Relaxed structures: BeHg4Se3Te2

In BeHg4Se3Te2, a fraction x of the Te atoms was replaced by S. Every composition used one cell of 20 atoms with 4 of these sites, and the atoms and the lattice relaxed.

Be2Hg8Se6Te3S (C2), relaxed in PBEsol (Quantum ESPRESSO):
{"group": "C2", "cell": {"a": 5.967, "b": 30.876, "c": 5.968, "beta": 90.61}, "sites": [["Be", "4c", 0.2455, 0.644, 0.2441], ["Hg", "4c", 0.2312, 0.2448, 0.2694], ["Hg", "4c", 0.2358, 0.3505, 0.734], ["Hg", "4c", 0.2431, 0.9541, 0.7592], ["Hg", "4c", 0.2464, 0.5575, 0.7401], ["S", "2b", 0, 0.2974, 0.5], ["Se", "2a", 0, 0.0071, 0], ["Se", "2a", 0, 0.4016, 0], ["Se", "2a", 0, 0.6087, 0], ["Se", "2b", 0, 0.1105, 0.5], ["Se", "2b", 0, 0.5035, 0.5], ["Se", "2b", 0, 0.9021, 0.5], ["Te", "2a", 0, 0.1853, 0], ["Te", "2a", 0, 0.7966, 0], ["Te", "2b", 0, 0.6851, 0.5]]}

BeHg4Se3TeS (C2), relaxed in PBEsol (Quantum ESPRESSO):
{"group": "C2", "cell": {"a": 5.861, "b": 30.659, "c": 5.887, "beta": 90.16}, "sites": [["Be", "4c", 0.2258, 0.1485, 0.7812], ["Hg", "4c", 0.228, 0.2397, 0.2493], ["Hg", "4c", 0.2312, 0.56, 0.7245], ["Hg", "4c", 0.2376, 0.3482, 0.7132], ["Hg", "4c", 0.2391, 0.9542, 0.7823], ["S", "2a", 0, 0.1836, 0], ["S", "2b", 0, 0.2924, 0.5], ["Se", "2a", 0, 0.0121, 0], ["Se", "2a", 0, 0.3984, 0], ["Se", "2a", 0, 0.6126, 0], ["Se", "2b", 0, 0.1142, 0.5], ["Se", "2b", 0, 0.5016, 0.5], ["Se", "2b", 0, 0.9038, 0.5], ["Te", "2a", 0, 0.7957, 0], ["Te", "2b", 0, 0.6842, 0.5]]}

Be2Hg8Se6TeS3 (C2), relaxed in PBEsol (Quantum ESPRESSO):
{"group": "C2", "cell": {"a": 5.807, "b": 30.414, "c": 5.812, "beta": 90.22}, "sites": [["Be", "4c", 0.2225, 0.1511, 0.7774], ["Hg", "4c", 0.236, 0.5604, 0.7339], ["Hg", "4c", 0.2438, 0.2443, 0.2372], ["Hg", "4c", 0.2448, 0.9518, 0.7703], ["Hg", "4c", 0.2453, 0.8433, 0.263], ["S", "2a", 0, 0.1871, 0], ["S", "2a", 0, 0.7945, 0], ["S", "2b", 0, 0.2928, 0.5], ["Se", "2a", 0, 0.009, 0], ["Se", "2a", 0, 0.3955, 0], ["Se", "2a", 0, 0.6149, 0], ["Se", "2b", 0, 0.1152, 0.5], ["Se", "2b", 0, 0.5026, 0.5], ["Se", "2b", 0, 0.8993, 0.5], ["Te", "2b", 0, 0.6874, 0.5]]}

BeHg4Se3S2 (Imm2), relaxed in PBEsol (Quantum ESPRESSO):
{"group": "Imm2", "cell": {"a": 4.018, "b": 4.073, "c": 30.218}, "sites": [["Be", "2a", 0, 0, 0.5943], ["Hg", "2a", 0, 0, 0.0117], ["Hg", "2a", 0, 0, 0.1869], ["Hg", "2a", 0, 0, 0.4101], ["Hg", "2a", 0, 0, 0.7985], ["S", "2b", 0, 0.5, 0.0625], ["S", "2b", 0, 0.5, 0.4602], ["Se", "2b", 0, 0.5, 0.2421], ["Se", "2b", 0, 0.5, 0.6303], ["Se", "2b", 0, 0.5, 0.8536]]}
